Relaxed structures: Ni3GeS4

In Ni3GeS4, one Ni atom in 12 (site 1 of 2) was replaced by Al, Cr or Sb. All runs used one cell of 32 atoms, in which the atoms and the lattice relaxed.

Ni3GeS4 (I-42m), relaxed in PBEsol:
{"group": "I-42m", "cell": {"a": 5.063, "c": 10.187}, "sites": [["Ge", "2b", 0, 0, 0.5], ["Ni", "2a", 0, 0, 0], ["Ni", "4d", 0, 0.5, 0.25], ["S", "8i", 0.237, 0.237, 0.8682]]}

Al substituting for Ni (site 1 of 2) in Ni3GeS4 (I-42m), 1 in 12, relaxed in PBEsol:
{"group": "I-4m2", "cell": {"a": 7.185, "c": 20.534}, "sites": [["Al", "2a", 0, 0, 0], ["Ge", "4e", 0, 0, 0.2493], ["Ge", "4f", 0, 0.5, 0.0072], ["Ni", "2b", 0, 0, 0.5], ["Ni", "2c", 0, 0.5, 0.25], ["Ni", "2d", 0, 0.5, 0.75], ["Ni", "16j", 0.2481, 0.2509, 0.3737], ["S", "8i", 0, 0.2312, 0.4324], ["S", "8i", 0, 0.2527, 0.9323], ["S", "8i", 0, 0.2613, 0.6854], ["S", "8i", 0, 0.2644, 0.1845]]}

Cr substituting for Ni (site 1 of 2) in Ni3GeS4 (I-42m), 1 in 12, spin-polarized, relaxed in PBEsol:
{"group": "I-4m2", "cell": {"a": 7.201, "c": 20.343}, "sites": [["Cr", "2a", 0, 0, 0], ["Ge", "4e", 0, 0, 0.2508], ["Ge", "4f", 0, 0.5, 0.004], ["Ni", "2b", 0, 0, 0.5], ["Ni", "2c", 0, 0.5, 0.25], ["Ni", "2d", 0, 0.5, 0.75], ["Ni", "16j", 0.2481, 0.2509, 0.1253], ["S", "8i", 0, 0.2336, 0.4332], ["S", "8i", 0, 0.2457, 0.9323], ["S", "8i", 0, 0.2621, 0.1853], ["S", "8i", 0, 0.2627, 0.6841]]}

Sb substituting for Ni (site 1 of 2) in Ni3GeS4 (I-42m), 1 in 12, relaxed in PBEsol:
{"group": "I-4m2", "cell": {"a": 7.227, "c": 20.824}, "sites": [["Ge", "4e", 0, 0, 0.2459], ["Ge", "4f", 0, 0.5, 0.003], ["Ni", "2b", 0, 0, 0.5], ["Ni", "2c", 0, 0.5, 0.25], ["Ni", "2d", 0, 0.5, 0.75], ["Ni", "16j", 0.2394, 0.246, 0.3713], ["S", "8i", 0, 0.2331, 0.4344], ["S", "8i", 0, 0.2566, 0.6889], ["S", "8i", 0, 0.2668, 0.1843], ["S", "8i", 0, 0.2743, 0.9201], ["Sb", "2a", 0, 0, 0]]}
